Relaxed structures: In2O3

In In2O3, one In atom in 16 (site 2 of 2) was replaced by Be or Er. All runs used one cell of 40 atoms, in which the atoms and the lattice relaxed.

Be substituting for In (site 2 of 2) in In2O3 (Ia-3), 1 in 16, spin-polarized, relaxed in r2SCAN:
40
Lattice="-5.1009 5.0221 5.0723 4.9975 -5.0698 5.0166 5.1322 5.1011 -5.1202" pbc="T T T"
In 4.755 5.086 -2.575
In 2.634 2.523 -2.495
O 6.189 1.739 -1.183
O 3.503 6.255 -1.173
O 1.585 1.187 -1.146
O 4.194 3.496 -1.106
Be 5.483 2.9 -0.357
In 7.574 0.381 -0.062
In 2.583 4.714 -0.023
In 0.018 7.599 0.305
O 6.396 3.74 0.739
O 1.548 6.248 1.084
O 3.413 1.131 1.161
O -1.125 1.567 1.19
O 1.085 3.503 1.174
O 1.176 -1.109 1.537
O 6.325 0.957 1.571
O -1.207 6.137 1.563
O 3.702 4.079 1.664
In 7.5 2.523 2.368
In 4.705 0.017 2.478
In 2.508 2.509 2.487
In 0.323 5.064 2.526
O 6.282 -1.146 3.449
O -1.262 3.909 3.429
O 3.848 6.147 3.424
O 1.151 1.117 3.471
O 6.132 3.496 3.72
O 3.502 -1.199 3.911
O 3.901 1.547 3.853
O 1.497 3.882 3.925
In 5.03 -2.561 4.674
In -0.053 2.502 4.68
In 2.458 0.288 5.012
In -2.563 4.675 5.038
O 3.445 3.827 6.15
O 1.068 1.496 6.223
O -1.157 3.429 6.228
In 0.264 -0.061 7.499
In -2.586 2.485 7.574

Be substituting for In (site 2 of 2) in In2O3 (Ia-3), 1 in 16, spin-polarized, relaxed in PBEsol:
40
Lattice="-5.1035 5.0302 5.0724 5.0019 -5.0737 5.0143 5.1284 5.0985 -5.1161" pbc="T T T"
In 4.752 5.082 -2.568
In 2.632 2.521 -2.492
O 6.183 1.73 -1.175
O 3.5 6.256 -1.173
O 1.579 1.188 -1.146
O 4.19 3.491 -1.106
Be 5.473 2.89 -0.338
In 7.575 0.375 -0.059
In 2.586 4.717 -0.017
In 0.012 7.603 0.31
O 6.396 3.736 0.745
O 3.429 1.133 1.148
O 1.54 6.251 1.089
O -1.126 1.569 1.195
O 1.085 3.506 1.173
O 1.176 -1.112 1.538
O 6.323 0.963 1.567
O -1.211 6.142 1.562
O 3.703 4.075 1.654
In 7.499 2.524 2.371
In 4.704 0.015 2.473
In 2.518 2.511 2.477
In 0.321 5.068 2.528
O 6.285 -1.146 3.448
O -1.264 3.913 3.432
O 3.844 6.157 3.435
O 1.154 1.122 3.468
O 6.132 3.501 3.724
O 3.505 -1.198 3.909
O 3.902 1.544 3.85
O 1.497 3.883 3.921
In 5.031 -2.562 4.673
In -0.052 2.504 4.678
In 2.456 0.287 5.012
In -2.565 4.683 5.041
O 3.444 3.829 6.15
O 1.07 1.497 6.223
O -1.159 3.43 6.23
In 0.254 -0.058 7.496
In -2.591 2.49 7.578

Be substituting for In (site 2 of 2) in In2O3 (Ia-3), 1 in 16, spin-polarized, relaxed in HSE06:
40
Lattice="-5.0845 4.9896 5.0304 5.0045 -5.0687 5.0297 5.1361 5.1206 -5.1094" pbc="T T T"
In 4.76 5.09 -2.571
In 2.636 2.539 -2.489
O 6.201 1.764 -1.183
O 3.525 6.255 -1.181
O 1.591 1.202 -1.133
O 4.179 3.511 -1.045
Be 5.499 2.91 -0.346
In 2.536 4.738 -0.087
In 7.571 0.393 -0.03
In 0.032 7.588 0.277
O 6.39 3.77 0.749
O 1.555 6.236 1.06
O 3.402 1.136 1.168
O -1.098 1.553 1.158
O 1.131 3.503 1.155
O 1.17 -1.13 1.547
O -1.188 6.114 1.541
O 6.371 0.965 1.588
O 3.723 4.153 1.687
In 4.731 0.045 2.436
In 7.52 2.504 2.374
In 2.477 2.45 2.471
In 0.335 5.05 2.511
O -1.246 3.882 3.406
O 3.851 6.073 3.354
O 6.267 -1.161 3.451
O 1.145 1.09 3.476
O 6.164 3.501 3.718
O 3.907 1.55 3.844
O 3.518 -1.213 3.907
O 1.521 3.864 3.891
In 5.036 -2.556 4.672
In -0.039 2.484 4.664
In 2.485 0.275 4.996
In -2.543 4.652 5.028
O 3.479 3.805 6.145
O 1.113 1.491 6.201
O -1.14 3.392 6.197
In 0.371 -0.054 7.497
In -2.562 2.449 7.535
